Relaxed structures: LaSe2

One point defect at a time was put into LaSe2: La vacancy; F interstitial; Cu interstitial. The perfect cell has 24 atoms. Its lattice was held, and the atoms relaxed.

LaSe2 (C2/m), relaxed in r2SCAN:
{"group": "C2/m", "cell": {"a": 8.397, "b": 5.393, "c": 7.998, "beta": 99.34}, "sites": [["La", "4i", 0.2072, 0, 0.2337], ["Se", "4i", 0.096, 0.5, 0.4006], ["Se", "4i", 0.1554, 0, 0.8512]]}

A neutral La vacancy in LaSe2 (C2/m), 24-atom cell, relaxed in r2SCAN:
23
Lattice="-1.0459 5.3932 7.9294 -1.0459 -5.3932 7.9294 8.3927 5.3932 -0.2678" pbc="T T T"
La 5.639 2.671 1.64
Se 0.477 2.645 3.079
Se 7.059 2.644 4.426
Se 2.764 0 4.65
Se 2.7 5.393 4.68
La 5.845 5.393 5.873
La 1.649 2.696 6.016
Se 4.618 2.699 6.559
Se 4.618 8.087 6.559
Se 0.375 0 6.661
Se 0.446 5.393 6.752
Se 5.871 5.393 8.876
Se 1.667 -2.686 9.022
Se 5.765 0 8.99
Se 1.667 2.686 9.022
La 4.593 2.722 9.57
La 0.441 0 9.669
Se 3.509 0 10.924
Se -0.569 2.748 11.008
Se 3.499 5.393 11.057
Se 6.013 2.749 12.355
La 0.603 2.698 13.945
La 4.849 5.393 13.946

A neutral La vacancy in LaSe2 (C2/m), 24-atom cell, relaxed in PBEsol:
23
Lattice="-1.0184 5.3617 7.7816 -1.0184 -5.3617 7.7816 8.2178 5.3617 -0.2568" pbc="T T T"
Se 6.691 5.362 1.073
La 5.544 2.635 1.648
Se 0.508 2.628 2.959
Se 6.901 2.641 4.393
Se 6.901 8.082 4.393
Se 2.692 0 4.607
Se 2.615 5.362 4.632
La 5.706 5.362 5.738
La 1.601 2.669 5.881
Se 0.388 0 6.541
Se 4.524 2.679 6.458
Se 4.524 8.044 6.458
Se 0.477 5.362 6.643
Se 5.753 5.362 8.715
Se 1.599 -2.713 8.879
Se 1.599 2.713 8.879
La 4.525 2.727 9.43
La 0.453 0 9.506
Se 3.475 0 10.643
Se -0.51 2.734 10.741
Se 3.445 5.362 10.808
La 4.733 5.362 13.643
La 0.583 2.693 13.662

A neutral F interstitial in LaSe2 (C2/m), 24-atom cell, relaxed in r2SCAN:
25
Lattice="-1.0459 5.3932 7.9294 -1.0459 -5.3932 7.9294 8.3927 5.3932 -0.2678" pbc="T T T"
Se 7.028 5.383 0.989
La 5.698 2.719 1.625
Se 4.662 5.366 3.049
Se 0.397 2.617 3.283
Se 6.955 2.762 4.448
Se 6.927 8.088 4.528
Se 2.695 0.091 4.638
La 5.864 5.412 5.915
La 1.757 2.942 6.247
Se 4.679 2.699 6.594
Se 0.407 0.077 6.713
F 2.554 4.734 7.904
Se 5.84 5.382 8.921
Se 1.707 -2.692 8.972
Se 1.674 2.372 9.225
La 0.801 5.272 9.41
La 4.638 2.685 9.594
La 0.32 -0.168 9.755
Se -0.662 2.681 11.045
Se 3.505 5.409 10.991
Se 1.736 0.043 12.508
La 4.664 5.39 13.833
La 0.571 2.774 13.883
Se -0.854 0.12 14.356
Se 3.513 2.687 14.479

A neutral F interstitial in LaSe2 (C2/m), 24-atom cell, relaxed in PBEsol:
25
Lattice="-1.0184 5.3617 7.7816 -1.0184 -5.3617 7.7816 8.2178 5.3617 -0.2568" pbc="T T T"
Se 6.882 5.354 0.983
La 5.588 2.705 1.617
Se 4.578 5.344 2.942
Se 0.415 2.579 3.175
Se 6.792 2.747 4.418
Se 6.793 8.038 4.506
Se 2.616 0.102 4.584
La 5.72 5.376 5.794
La 1.699 2.909 6.117
Se 4.596 2.683 6.477
Se 0.416 0.085 6.589
F 2.511 4.673 7.751
Se 1.661 -2.689 8.81
Se 5.714 5.359 8.764
Se 1.644 2.357 9.075
La 0.781 5.229 9.247
La 4.576 2.68 9.445
La 0.336 -0.175 9.597
Se -0.629 2.665 10.8
Se 3.464 5.387 10.753
Se 1.692 0.054 12.318
La 0.559 2.77 13.607
La 4.562 5.363 13.567
Se -0.809 0.131 14.056
Se 3.464 2.676 14.208

A neutral Cu interstitial in LaSe2 (C2/m), 24-atom cell, relaxed in r2SCAN:
{"group": "C2", "cell": {"a": 15.996, "b": 10.786, "c": 10.615, "beta": 128.69}, "sites": [["Cu", "2b", 0, 0.6743, 0.5], ["La", "4c", 0.013, 0.0051, 0.283], ["La", "4c", 0.0136, 0.4914, 0.283], ["La", "4c", 0.2348, 0.2484, 0.2141], ["La", "4c", 0.235, 0.7554, 0.2026], ["Se", "4c", 0.0852, 0.7488, 0.8072], ["Se", "4c", 0.1, 0.5075, 0.094], ["Se", "4c", 0.1063, 0.2518, 0.8553], ["Se", "4c", 0.113, 0.9959, 0.1041], ["Se", "4c", 0.1401, 0.5099, 0.6394], ["Se", "4c", 0.1497, 0.2513, 0.4077], ["Se", "4c", 0.152, 0.0043, 0.655], ["Se", "4c", 0.1551, 0.7512, 0.406]]}

A neutral Cu interstitial in LaSe2 (C2/m), 24-atom cell, relaxed in PBEsol:
{"group": "C2", "cell": {"a": 15.696, "b": 10.723, "c": 10.414, "beta": 128.81}, "sites": [["Cu", "2b", 0, 0.6765, 0.5], ["La", "4c", 0.0138, 0.0043, 0.2847], ["La", "4c", 0.0139, 0.4927, 0.2839], ["La", "4c", 0.2336, 0.2501, 0.2155], ["La", "4c", 0.2347, 0.754, 0.2022], ["Se", "4c", 0.087, 0.7493, 0.809], ["Se", "4c", 0.1031, 0.5072, 0.0963], ["Se", "4c", 0.104, 0.2509, 0.8533], ["Se", "4c", 0.112, 0.9951, 0.1046], ["Se", "4c", 0.1441, 0.5105, 0.6445], ["Se", "4c", 0.1477, 0.2512, 0.4094], ["Se", "4c", 0.1507, 0.751, 0.4029], ["Se", "4c", 0.1524, 0.0036, 0.656]]}
